Relaxed structures: TiCu6Al

In TiCu6Al, one Al atom in 4 was replaced by Si or Ga. All runs used one cell of 32 atoms, in which the atoms and the lattice relaxed.

Si substituting for Al in TiCu6Al (Pmm2), 1 in 4, relaxed in PBEsol (VASP):
{"group": "Imm2", "cell": {"a": 8.506, "b": 10.183, "c": 8.984}, "sites": [["Al", "2a", 0, 0, 0.4273], ["Al", "2a", 0, 0, 0.9265], ["Al", "2b", 0, 0.5, 0.4263], ["Cu", "4c", 0.2473, 0.5, 0.0806], ["Cu", "4c", 0.2498, 0, 0.0816], ["Cu", "4d", 0, 0.1247, 0.6718], ["Cu", "4d", 0, 0.125, 0.1721], ["Cu", "4d", 0, 0.2504, 0.4125], ["Cu", "4d", 0, 0.2526, 0.9138], ["Cu", "4d", 0, 0.3757, 0.1692], ["Cu", "4d", 0, 0.3773, 0.6743], ["Cu", "8e", 0.2484, 0.3785, 0.8293], ["Cu", "8e", 0.2496, 0.1223, 0.828], ["Si", "2b", 0, 0.5, 0.9301], ["Ti", "8e", 0.2486, 0.2515, 0.5771]]}

Ga substituting for Al in TiCu6Al (Pmm2), 1 in 4, relaxed in PBEsol (VASP):
{"group": "Imm2", "cell": {"a": 8.526, "b": 10.186, "c": 9.01}, "sites": [["Al", "2a", 0, 0, 0.4269], ["Al", "2a", 0, 0, 0.9267], ["Al", "2b", 0, 0.5, 0.4266], ["Cu", "4c", 0.2497, 0, 0.582], ["Cu", "4c", 0.2499, 0.5, 0.5818], ["Cu", "4d", 0, 0.1247, 0.1719], ["Cu", "4d", 0, 0.1248, 0.6723], ["Cu", "4d", 0, 0.2499, 0.9139], ["Cu", "4d", 0, 0.2499, 0.4138], ["Cu", "4d", 0, 0.3749, 0.1726], ["Cu", "4d", 0, 0.3753, 0.6718], ["Cu", "8e", 0.2495, 0.1224, 0.3282], ["Cu", "8e", 0.2499, 0.1222, 0.8283], ["Ga", "2b", 0, 0.5, 0.9265], ["Ti", "8e", 0.2496, 0.2505, 0.5768]]}
